Trigonal Cr3Fe2Pt from first principles

This crystal was derived from Mn3Fe2Ni (P3m1; itself made from Fe by substitution) by replacing Ni by Pt, then replacing Mn by Cr.

Structure relaxed by r2SCAN in our DFT code. Relaxed separately: PBEsol (our DFT code) and the machine-learned potential MACE-MPA-0.

Computing times, on virtual CPUs of a shared AMD EPYC server
Method | k-points | One run
r2SCAN (our DFT code) | 16×16×3 | 3 min on 1 CPU
r2SCAN (VASP) | 16×16×3 | not given
PBEsol (our DFT code) | 16×16×3 | 88 s on 1 CPU
SCAN (VASP) | 16×16×3 | not given
MACE-MPA-0 | n/a | under 1 s on 1 CPU
One run is the wall time to compute the 6-atom cell from scratch, at fixed geometry with those k-points, plus any analysis of its bands, orbitals and charges, which differs between methods.

A machine-learned potential finds that this structure, once disturbed, distorts and gains at least 102 meV per atom. r2SCAN tends to overstate a metal's moments. The density of states is a broadened average over interpolated bands, and can be 20% or more from the value at the Fermi level itself. The spins were started parallel, and another order may lie lower.

The crystal is trigonal (P3m1). Its primitive cell in extended XYZ format, in Å:
6
Lattice="2.7206 0 0 -1.3603 2.3561 0 0 0 12.6551" pbc="T T T"
Cr 0 0 12.599
Cr 0 0 6.493
Cr 0 1.571 8.444
Fe 0 1.571 2.054
Fe 1.36 0.785 10.478
Pt 1.36 0.785 4.226

At 0 K, PBEsol finds it unstable, with imaginary vibration at the zone centre (down to 70i cm⁻¹). In r2SCAN it is unstable against its elements.

Property | Method and value
Formation energy (eV/atom) | PBEsol gives 0.180, MACE-MPA-0 gives 0.206
Spin moment per atom (μB) | PBEsol gives 0.04
Volume per atom (Å³) | PBEsol gives 11.63, MACE-MPA-0 gives 12.69
Density of states at E_F (states/eV per atom) | PBEsol gives 1.22
Highest phonon at Γ (cm⁻¹) | PBEsol gives 336, MACE-MPA-0 gives 192

OFR2 in the program VASP has no result, as it failed a test of convergence. The hybrid HSE06 in our DFT code has no result, as its electronic state failed the program's own checks.